Relaxed structures: Sr4GaSi3

In Sr4GaSi3, one Ga atom in 4 was replaced by Al, Sn or Pb. All runs used one cell of 32 atoms, in which the atoms and the lattice relaxed.

Sr4GaSi3 (Pmm2), relaxed in r2SCAN+rVV10:
{"group": "Pmm2", "cell": {"a": 4.137, "b": 4.767, "c": 11.452}, "sites": [["Ga", "1b", 0, 0.5, 0.6978], ["Si", "1a", 0, 0, 0.1978], ["Si", "1c", 0.5, 0, 0.0743], ["Si", "1d", 0.5, 0.5, 0.5684], ["Sr", "1a", 0, 0, 0.493], ["Sr", "1b", 0, 0.5, 0.9998], ["Sr", "1c", 0.5, 0, 0.7756], ["Sr", "1d", 0.5, 0.5, 0.2732]]}

Sr4GaSi3 (Pmm2), relaxed in HSE06:
{"group": "Pmm2", "cell": {"a": 4.142, "b": 4.79, "c": 11.525}, "sites": [["Ga", "1b", 0, 0.5, 0.6966], ["Si", "1a", 0, 0, 0.1982], ["Si", "1c", 0.5, 0, 0.0746], ["Si", "1d", 0.5, 0.5, 0.5681], ["Sr", "1a", 0, 0, 0.4924], ["Sr", "1b", 0, 0.5, 0.0019], ["Sr", "1c", 0.5, 0, 0.7762], ["Sr", "1d", 0.5, 0.5, 0.2719]]}

Sr4GaSi3 (Pmm2), relaxed in HISS:
{"group": "Pmm2", "cell": {"a": 4.125, "b": 4.792, "c": 11.503}, "sites": [["Ga", "1a", 0, 0, 0.6959], ["Si", "1b", 0, 0.5, 0.1983], ["Si", "1c", 0.5, 0, 0.5688], ["Si", "1d", 0.5, 0.5, 0.0746], ["Sr", "1a", 0, 0, 0.0019], ["Sr", "1b", 0, 0.5, 0.4926], ["Sr", "1c", 0.5, 0, 0.2716], ["Sr", "1d", 0.5, 0.5, 0.776]]}

Al substituting for Ga in Sr4GaSi3 (Pmm2), 1 in 4, relaxed in r2SCAN:
{"group": "Fmm2", "cell": {"a": 9.588, "b": 16.625, "c": 23.054}, "sites": [["Al", "4a", 0, 0, 0.3466], ["Ga", "4a", 0, 0, 0.8485], ["Ga", "8c", 0, 0.2496, 0.3486], ["Si", "8b", 0.25, 0.25, 0.0991], ["Si", "8c", 0, 0.1251, 0.7842], ["Si", "8c", 0, 0.1256, 0.2837], ["Si", "8d", 0.2498, 0, 0.0989], ["Si", "16e", 0.2497, 0.1252, 0.0376], ["Sr", "4a", 0, 0, 0.0005], ["Sr", "4a", 0, 0, 0.5011], ["Sr", "8b", 0.25, 0.25, 0.2467], ["Sr", "8c", 0, 0.1251, 0.1364], ["Sr", "8c", 0, 0.1252, 0.6363], ["Sr", "8c", 0, 0.2495, 0.5006], ["Sr", "8d", 0.2476, 0, 0.746], ["Sr", "16e", 0.2474, 0.1259, 0.8879]]}

Al substituting for Ga in Sr4GaSi3 (Pmm2), 1 in 4, relaxed in PBEsol:
{"group": "Fmm2", "cell": {"a": 9.422, "b": 16.444, "c": 22.924}, "sites": [["Al", "4a", 0, 0, 0.653], ["Ga", "4a", 0, 0, 0.1513], ["Ga", "8c", 0, 0.2496, 0.6513], ["Si", "8b", 0.25, 0.25, 0.4009], ["Si", "8c", 0, 0.1251, 0.216], ["Si", "8c", 0, 0.1257, 0.7166], ["Si", "8d", 0.2498, 0, 0.901], ["Si", "16e", 0.2497, 0.1252, 0.9625], ["Sr", "4a", 0, 0, 0.0001], ["Sr", "4a", 0, 0, 0.4995], ["Sr", "8b", 0.25, 0.25, 0.2538], ["Sr", "8c", 0, 0.125, 0.8629], ["Sr", "8c", 0, 0.1252, 0.3629], ["Sr", "8c", 0, 0.2495, 0.5], ["Sr", "8d", 0.248, 0, 0.2544], ["Sr", "16e", 0.2474, 0.1259, 0.1116]]}

Al substituting for Ga in Sr4GaSi3 (Pmm2), 1 in 4, relaxed in r2SCAN+rVV10:
{"group": "Fmm2", "cell": {"a": 9.553, "b": 16.573, "c": 22.946}, "sites": [["Al", "4a", 0, 0, 0.6532], ["Ga", "4a", 0, 0, 0.1513], ["Ga", "8c", 0, 0.2496, 0.6512], ["Si", "8b", 0.25, 0.25, 0.4008], ["Si", "8c", 0, 0.1251, 0.2158], ["Si", "8c", 0, 0.1257, 0.7164], ["Si", "8d", 0.2498, 0, 0.901], ["Si", "16e", 0.2497, 0.1252, 0.9626], ["Sr", "4a", 0, 0, 0.4991], ["Sr", "4a", 0, 0, 0.9998], ["Sr", "8b", 0.25, 0.25, 0.2535], ["Sr", "8c", 0, 0.125, 0.8634], ["Sr", "8c", 0, 0.1253, 0.3635], ["Sr", "8c", 0, 0.2495, 0.4997], ["Sr", "8d", 0.2476, 0, 0.2542], ["Sr", "16e", 0.2473, 0.1259, 0.1118]]}

Al substituting for Ga in Sr4GaSi3 (Pmm2), 1 in 4, relaxed in HSE06:
{"group": "Fmm2", "cell": {"a": 9.592, "b": 16.586, "c": 23.084}, "sites": [["Al", "4a", 0, 0, 0.6537], ["Ga", "4a", 0, 0, 0.1518], ["Ga", "8c", 0, 0.2497, 0.6517], ["Si", "8b", 0.25, 0.25, 0.4007], ["Si", "8c", 0, 0.1251, 0.2159], ["Si", "8c", 0, 0.1254, 0.7165], ["Si", "8d", 0.2499, 0, 0.9009], ["Si", "16e", 0.2498, 0.1252, 0.9625], ["Sr", "4a", 0, 0, 0.4984], ["Sr", "4a", 0, 0, 0.9987], ["Sr", "8b", 0.25, 0.25, 0.2538], ["Sr", "8c", 0, 0.125, 0.864], ["Sr", "8c", 0, 0.1252, 0.3641], ["Sr", "8c", 0, 0.2496, 0.4987], ["Sr", "8d", 0.2479, 0, 0.2544], ["Sr", "16e", 0.2479, 0.1257, 0.1115]]}

Sn substituting for Ga in Sr4GaSi3 (Pmm2), 1 in 4, relaxed in r2SCAN:
{"group": "Fmm2", "cell": {"a": 9.651, "b": 16.64, "c": 22.955}, "sites": [["Ga", "4a", 0, 0, 0.1512], ["Ga", "8c", 0, 0.2494, 0.6508], ["Si", "8b", 0.25, 0.25, 0.401], ["Si", "8c", 0, 0.1252, 0.2161], ["Si", "8c", 0, 0.129, 0.7181], ["Si", "8d", 0.2496, 0, 0.9008], ["Si", "16e", 0.2499, 0.125, 0.9629], ["Sn", "4a", 0, 0, 0.6481], ["Sr", "4a", 0, 0, 0.4975], ["Sr", "4a", 0, 0, 0.9994], ["Sr", "8b", 0.25, 0.25, 0.2538], ["Sr", "8c", 0, 0.1249, 0.8644], ["Sr", "8c", 0, 0.1253, 0.3638], ["Sr", "8c", 0, 0.2491, 0.4994], ["Sr", "8d", 0.2485, 0, 0.2538], ["Sr", "16e", 0.2441, 0.1267, 0.1122]]}

Sn substituting for Ga in Sr4GaSi3 (Pmm2), 1 in 4, relaxed in PBEsol:
{"group": "Fmm2", "cell": {"a": 9.485, "b": 16.451, "c": 22.824}, "sites": [["Ga", "4a", 0, 0, 0.1513], ["Ga", "8c", 0, 0.2491, 0.6507], ["Si", "8b", 0.25, 0.25, 0.4009], ["Si", "8c", 0, 0.1253, 0.2163], ["Si", "8c", 0, 0.1289, 0.7183], ["Si", "8d", 0.2495, 0, 0.9007], ["Si", "16e", 0.2498, 0.1251, 0.963], ["Sn", "4a", 0, 0, 0.6477], ["Sr", "4a", 0, 0, 0.498], ["Sr", "4a", 0, 0, 0.9999], ["Sr", "8b", 0.25, 0.25, 0.2544], ["Sr", "8c", 0, 0.1249, 0.8637], ["Sr", "8c", 0, 0.1252, 0.3631], ["Sr", "8c", 0, 0.249, 0.4999], ["Sr", "8d", 0.2489, 0, 0.2543], ["Sr", "16e", 0.2438, 0.1269, 0.1117]]}

Sn substituting for Ga in Sr4GaSi3 (Pmm2), 1 in 4, relaxed in r2SCAN+rVV10:
{"group": "Fmm2", "cell": {"a": 9.613, "b": 16.585, "c": 22.843}, "sites": [["Ga", "4a", 0, 0, 0.151], ["Ga", "8c", 0, 0.2494, 0.6506], ["Si", "8b", 0.25, 0.25, 0.4009], ["Si", "8c", 0, 0.1252, 0.2162], ["Si", "8c", 0, 0.129, 0.7182], ["Si", "8d", 0.2496, 0, 0.9007], ["Si", "16e", 0.2499, 0.1251, 0.9631], ["Sn", "4a", 0, 0, 0.6479], ["Sr", "4a", 0, 0, 0.4976], ["Sr", "4a", 0, 0, 0.9997], ["Sr", "8b", 0.25, 0.25, 0.2539], ["Sr", "8c", 0, 0.1249, 0.8642], ["Sr", "8c", 0, 0.1253, 0.3636], ["Sr", "8c", 0, 0.249, 0.4997], ["Sr", "8d", 0.2485, 0, 0.254], ["Sr", "16e", 0.2441, 0.1267, 0.1121]]}

Sn substituting for Ga in Sr4GaSi3 (Pmm2), 1 in 4, relaxed in HSE06:
{"group": "Fmm2", "cell": {"a": 9.657, "b": 16.602, "c": 22.969}, "sites": [["Ga", "4a", 0, 0, 0.1516], ["Ga", "8c", 0, 0.2495, 0.6509], ["Si", "8b", 0.25, 0.25, 0.4008], ["Si", "8c", 0, 0.1251, 0.2162], ["Si", "8c", 0, 0.1288, 0.7184], ["Si", "8d", 0.2496, 0, 0.9006], ["Si", "16e", 0.25, 0.125, 0.4629], ["Sn", "4a", 0, 0, 0.6485], ["Sr", "4a", 0, 0, 0.4971], ["Sr", "4a", 0, 0, 0.9987], ["Sr", "8b", 0.25, 0.25, 0.254], ["Sr", "8c", 0, 0.1249, 0.8646], ["Sr", "8c", 0, 0.1253, 0.3641], ["Sr", "8c", 0, 0.2492, 0.4988], ["Sr", "8d", 0.249, 0, 0.2543], ["Sr", "16e", 0.2447, 0.1267, 0.1119]]}

Pb substituting for Ga in Sr4GaSi3 (Pmm2), 1 in 4, relaxed in r2SCAN:
{"group": "Fmm2", "cell": {"a": 9.654, "b": 16.677, "c": 22.971}, "sites": [["Ga", "4a", 0, 0, 0.1515], ["Ga", "8c", 0, 0.2494, 0.6512], ["Pb", "4a", 0, 0, 0.6452], ["Si", "8b", 0.25, 0.25, 0.4011], ["Si", "8c", 0, 0.125, 0.2163], ["Si", "8c", 0, 0.1304, 0.7189], ["Si", "8d", 0.2493, 0, 0.9008], ["Si", "16e", 0.2499, 0.1251, 0.9629], ["Sr", "4a", 0, 0, 0.4962], ["Sr", "4a", 0, 0, 0.9993], ["Sr", "8b", 0.25, 0.25, 0.2541], ["Sr", "8c", 0, 0.125, 0.8646], ["Sr", "8c", 0, 0.1254, 0.3637], ["Sr", "8c", 0, 0.2487, 0.4993], ["Sr", "8d", 0.2494, 0, 0.2538], ["Sr", "16e", 0.2425, 0.1273, 0.1123]]}

Pb substituting for Ga in Sr4GaSi3 (Pmm2), 1 in 4, relaxed in PBEsol:
{"group": "Fmm2", "cell": {"a": 9.49, "b": 16.489, "c": 22.842}, "sites": [["Ga", "4a", 0, 0, 0.1515], ["Ga", "8c", 0, 0.249, 0.6512], ["Pb", "4a", 0, 0, 0.6449], ["Si", "8b", 0.25, 0.25, 0.401], ["Si", "8c", 0, 0.1251, 0.2165], ["Si", "8c", 0, 0.1302, 0.7192], ["Si", "8d", 0.2492, 0, 0.9007], ["Si", "16e", 0.2498, 0.1252, 0.963], ["Sr", "4a", 0, 0, 0.4967], ["Sr", "4a", 0, 0, 0.9998], ["Sr", "8b", 0.25, 0.25, 0.2547], ["Sr", "8c", 0, 0.1249, 0.864], ["Sr", "8c", 0, 0.1253, 0.3631], ["Sr", "8c", 0, 0.2486, 0.4998], ["Sr", "8d", 0.2496, 0, 0.2543], ["Sr", "16e", 0.242, 0.1275, 0.1117]]}

Pb substituting for Ga in Sr4GaSi3 (Pmm2), 1 in 4, relaxed in r2SCAN+rVV10:
{"group": "Fmm2", "cell": {"a": 9.615, "b": 16.62, "c": 22.859}, "sites": [["Ga", "4a", 0, 0, 0.1513], ["Ga", "8c", 0, 0.2493, 0.651], ["Pb", "4a", 0, 0, 0.645], ["Si", "8b", 0.25, 0.25, 0.401], ["Si", "8c", 0, 0.125, 0.2163], ["Si", "8c", 0, 0.1303, 0.719], ["Si", "8d", 0.2493, 0, 0.9007], ["Si", "16e", 0.2499, 0.1251, 0.9631], ["Sr", "4a", 0, 0, 0.4965], ["Sr", "4a", 0, 0, 0.9996], ["Sr", "8b", 0.25, 0.25, 0.2542], ["Sr", "8c", 0, 0.125, 0.8644], ["Sr", "8c", 0, 0.1254, 0.3635], ["Sr", "8c", 0, 0.2488, 0.4996], ["Sr", "8d", 0.2495, 0, 0.2539], ["Sr", "16e", 0.2427, 0.1273, 0.1121]]}

Pb substituting for Ga in Sr4GaSi3 (Pmm2), 1 in 4, relaxed in HSE06:
{"group": "Fmm2", "cell": {"a": 9.66, "b": 16.638, "c": 22.987}, "sites": [["Ga", "4a", 0, 0, 0.1519], ["Ga", "8c", 0, 0.2494, 0.6513], ["Pb", "4a", 0, 0, 0.6458], ["Si", "8b", 0.25, 0.25, 0.4009], ["Si", "8c", 0, 0.1249, 0.2163], ["Si", "8c", 0, 0.13, 0.7191], ["Si", "8d", 0.2494, 0, 0.9006], ["Si", "16e", 0.25, 0.125, 0.4629], ["Sr", "4a", 0, 0, 0.496], ["Sr", "4a", 0, 0, 0.9987], ["Sr", "8b", 0.25, 0.25, 0.2542], ["Sr", "8c", 0, 0.125, 0.8648], ["Sr", "8c", 0, 0.1254, 0.3639], ["Sr", "8c", 0, 0.2488, 0.4988], ["Sr", "8d", 0.2498, 0, 0.2543], ["Sr", "16e", 0.2431, 0.1273, 0.112]]}

Pb substituting for Ga in Sr4GaSi3 (Pmm2), 1 in 4, relaxed in HISS:
{"group": "Fmm2", "cell": {"a": 9.661, "b": 16.577, "c": 22.939}, "sites": [["Ga", "4a", 0, 0, 0.1522], ["Ga", "8c", 0, 0.2496, 0.6516], ["Pb", "4a", 0, 0, 0.646], ["Si", "8b", 0.25, 0.25, 0.4009], ["Si", "8c", 0, 0.1248, 0.216], ["Si", "8c", 0, 0.1301, 0.7189], ["Si", "8d", 0.2494, 0, 0.9006], ["Si", "16e", 0.25, 0.125, 0.4628], ["Sr", "4a", 0, 0, 0.496], ["Sr", "4a", 0, 0, 0.9987], ["Sr", "8b", 0.25, 0.25, 0.254], ["Sr", "8c", 0, 0.125, 0.8649], ["Sr", "8c", 0, 0.1254, 0.3641], ["Sr", "8c", 0, 0.2489, 0.4988], ["Sr", "8d", 0.2499, 0, 0.2541], ["Sr", "16e", 0.2434, 0.1272, 0.1121]]}
